Relaxed structures: Co2ZnAl3

Films of Co2ZnAl3 with (101) faces were cut to different thicknesses. Each has the bulk's composition, and bare surfaces. Indices refer to the conventional cell of the ordered crystal (P4/mmm). The in-plane lattice was held at the bulk's, and all atoms relaxed.

Co2ZnAl3 (P4/mmm), spin-polarized, relaxed in PBEsol:
{"group": "P4/mmm", "cell": {"a": 2.863, "c": 9.087}, "sites": [["Al", "1d", 0.5, 0.5, 0.5], ["Al", "2h", 0.5, 0.5, 0.1964], ["Co", "2g", 0, 0, 0.3409], ["Zn", "1a", 0, 0, 0]]}

The (101) surface of Co2ZnAl3 (P4/mmm), 5.5 Å film, spin-polarized, relaxed in PBEsol:
12
Lattice="9.5273 0 0 0 2.8628 0 0 0 17.592" pbc="T T F"
Zn 8.187 0 6.417
Al 0.953 1.431 6.709
Co 5.781 0 6.789
Al 3.941 1.431 7.46
Co 2.071 0 8.27
Al 6.815 1.431 8.344
Al 0.132 1.431 9.247
Co 4.875 0 9.322
Al 3.006 1.431 10.132
Co 1.165 0 10.803
Al 5.993 1.431 10.883
Zn 8.287 0 11.175

The (101) surface of Co2ZnAl3 (P4/mmm), 8.2 Å film, spin-polarized, relaxed in PBEsol:
18
Lattice="9.5273 0 0 0 2.8628 0 0 0 20.3225" pbc="T T F"
Zn 8.179 0 6.388
Co 5.737 0 6.648
Al 0.957 1.431 6.728
Al 3.934 1.431 7.411
Al 6.651 1.431 8.246
Co 2.101 0 8.317
Co 4.873 0 9.264
Al 0.357 1.431 9.319
Zn 7.807 0 10.161
Al 3.043 1.431 10.161
Al 5.729 1.431 11.003
Co 1.214 0 11.058
Co 3.985 0 12.005
Al 8.962 1.431 12.077
Al 2.152 1.431 12.912
Al 5.13 1.431 13.594
Co 0.35 0 13.674
Zn 7.435 0 13.934

The (101) surface of Co2ZnAl3 (P4/mmm), 10.9 Å film, spin-polarized, relaxed in PBEsol:
24
Lattice="9.5273 0 0 0 2.8628 0 0 0 23.053" pbc="T T F"
Zn 8.153 0 6.388
Co 5.72 0 6.682
Al 0.913 1.431 6.734
Al 3.897 1.431 7.381
Co 2.068 0 8.319
Al 6.656 1.431 8.265
Co 4.841 0 9.229
Al 0.342 1.431 9.341
Al 3.027 1.431 10.131
Zn 7.802 0 10.193
Al 5.638 1.431 10.964
Co 1.249 0 11.1
Co 3.977 0 11.953
Al 9.115 1.431 12.089
Zn 6.952 0 12.86
Al 2.199 1.431 12.922
Al 4.884 1.431 13.712
Co 0.385 0 13.824
Co 3.158 0 14.734
Al 8.097 1.431 14.788
Al 1.329 1.431 15.672
Al 4.313 1.431 16.319
Co 9.034 0 16.371
Zn 6.601 0 16.665
